Computed properties of PtCuGa6 (P-6m2)

This crystal was derived from IrCuAl6 (P-6m2; itself made from IrAl3 by substitution) by replacing Al by Ga, then replacing Ir by Pt.

Method
PBEsol: plane-wave DFT (VASP), gave the structure
PET-OMat-S: machine-learned potential, relaxed for itself

Computing times, on virtual CPUs of a shared server
Method | k-points | One run
PBEsol (VASP) | 9×9×4 | 4.2 min on 1 CPU
PET-OMat-S | n/a | under 1 s on 1 CPU
One run is the wall time to compute the 8-atom cell from scratch, at fixed geometry with those k-points, plus any analysis of its bands, orbitals and charges, which differs between methods.

A machine-learned potential finds that this structure, once disturbed, distorts and gains at least 98 meV per atom. The density of states is a broadened average over interpolated bands, and can be 20% or more from the value at the Fermi level itself.

Structure
data_PtCuGa6
_symmetry_space_group_name_H-M 'P-6m2'
_symmetry_Int_Tables_number 187
_cell_length_a 4.355
_cell_length_b 4.355
_cell_length_c 8.122
_cell_angle_alpha 90
_cell_angle_beta 90
_cell_angle_gamma 120
loop_
_atom_site_label
_atom_site_fract_x
_atom_site_fract_y
_atom_site_fract_z
Ga1 0.3333 0.6667 0
Ga2 0.3333 0.6667 0.5
Ga3 0.6667 0.3333 0.3195
Ga4 0 0 0.171
Cu1 0.6667 0.3333 0
Pt1 0 0 0.5

Properties
Method | Formation energy (eV/atom) | Volume per atom (Å³) | Density of states at E_F (states/eV per atom)
PBEsol | −0.117 | 16.68 | 0.41
PET-OMat-S | −0.123 | 17.64 | n/a

It has no band gap in PBEsol. With 12×12×6 k-points in place of 9×9×4, PBEsol gives a density of states at E_F of 0.36 states/eV per atom.

Stability
At 0 K, PET-OMat-S finds it unstable against strain.